Relaxed structures: Nb2CuAl3

In Nb2CuAl3, a fraction x of the Nb atoms was replaced by Mo. Every composition used one cell of 12 atoms with 4 of these sites, and the atoms and the lattice relaxed.

Nb2CuAl3 (P63/mmc), relaxed in PBEsol (Quantum ESPRESSO):
{"group": "P6_3/mmc", "cell": {"a": 5.101, "c": 7.902}, "sites": [["Al", "6h", 0.1694, 0.3387, 0.75], ["Cu", "2a", 0, 0, 0], ["Nb", "4f", "1/3", "2/3", 0.0695]]}

Nb3MoCu2Al6 (P3m1), relaxed in PBEsol (Quantum ESPRESSO):
{"group": "P3m1", "cell": {"a": 5.078, "c": 7.827}, "sites": [["Al", "3d", 0.1697, 0.3395, 0.7512], ["Al", "3d", 0.3396, 0.1698, 0.2484], ["Cu", "1a", 0, 0, 0.0002], ["Cu", "1a", 0, 0, 0.4983], ["Mo", "1b", "1/3", "2/3", 0.0703], ["Nb", "1b", "1/3", "2/3", 0.4282], ["Nb", "1c", "2/3", "1/3", 0.5692], ["Nb", "1c", "2/3", "1/3", 0.935]]}

NbMoCuAl3 (P63mc), relaxed in PBEsol (Quantum ESPRESSO):
{"group": "P6_3mc", "cell": {"a": 5.053, "c": 7.758}, "sites": [["Al", "6c", 0.1702, 0.3405, 0.7496], ["Cu", "2a", 0, 0, 0.4988], ["Mo", "2b", "1/3", "2/3", 0.0684], ["Nb", "2b", "1/3", "2/3", 0.4341]]}

NbMo3Cu2Al6 (P3m1), relaxed in PBEsol (Quantum ESPRESSO):
{"group": "P3m1", "cell": {"a": 5.029, "c": 7.697}, "sites": [["Al", "3d", 0.1704, 0.3408, 0.7481], ["Al", "3d", 0.3409, 0.1705, 0.2524], ["Cu", "1a", 0, 0, 0.5013], ["Cu", "1a", 0, 0, 0.9997], ["Mo", "1b", "1/3", "2/3", 0.4343], ["Mo", "1c", "2/3", "1/3", 0.5664], ["Mo", "1c", "2/3", "1/3", 0.932], ["Nb", "1b", "1/3", "2/3", 0.0651]]}

Mo2CuAl3 (P63/mmc), relaxed in PBEsol (Quantum ESPRESSO):
{"group": "P6_3/mmc", "cell": {"a": 5.008, "c": 7.632}, "sites": [["Al", "6h", 0.1705, 0.3411, 0.75], ["Cu", "2a", 0, 0, 0], ["Mo", "4f", "1/3", "2/3", 0.0663]]}
